Crystal record: ScAu6Zn (P4/mmm)

This crystal was derived from TiPd6Zn (P4/mmm) by replacing Pd by Au, then replacing Ti by Sc.

Method
Our DFT code relaxed the cell in PBEsol, with our DFT code's soft PAW datasets, plane waves to 420 eV, Gaussian smearing of 0.1 eV. A copy was also relaxed with the hybrid HSE06 (our DFT code), the machine-learned potential SevenNet-l3i5 and r2SCAN (VASP).

Computing times, on virtual CPUs of a shared AMD EPYC server
Method | k-points | One run
PBEsol (our DFT code) | 6×6×9 | 32 s on 1 CPU
MGGAC (VASP) | 6×6×9 | not given
r2SCAN (VASP) | 6×6×9 | not given
HSE06 (our DFT code) | 5×5×7 | 50 s on 4 CPUs
SevenNet-l3i5 | n/a | under 1 s on 1 CPU
One run is the wall time to compute the 8-atom cell from scratch, at fixed geometry with those k-points, plus any analysis of its bands, orbitals and charges, which differs between methods.

PBEsol: This metal's shear constants change too much with the k-mesh or smearing to give. HSE06 tends to make a metal's bands too wide and its moments too large, so a GGA is often nearer to measurement. The density of states is a broadened average over interpolated bands, and can be 20% or more from the value at the Fermi level itself.

Structure
The crystal is tetragonal, P4/mmm (No. 123), with a = 5.783 Å, c = 4.054 Å. Its sites are Sc 1a (0, 0, 0); Zn 1c (1/2, 1/2, 0); Au 2f (0, 1/2, 0), 4k (0.252, 0.252, 1/2).

Properties
Property | PBEsol | HSE06 | SevenNet-l3i5 | r2SCAN
Formation energy (eV/atom) | −0.328 | −0.327 | −0.345 | −0.326
Volume per atom (Å³) | 16.94 | 17.51 | 18.00 | 17.47
Bulk modulus (GPa) | 149 | 130 | n/a | n/a
Density of states at E_F (states/eV per atom) | 0.44 | 0.30 | n/a | 0.44
Highest phonon at Γ (cm⁻¹) | 208 | 200 | 182 | n/a

It has no band gap in PBEsol. It has none in HSE06 either.

Stability
At 0 K, PBEsol finds no imaginary vibration at the zone centre, though SevenNet-l3i5 finds it unstable against strain.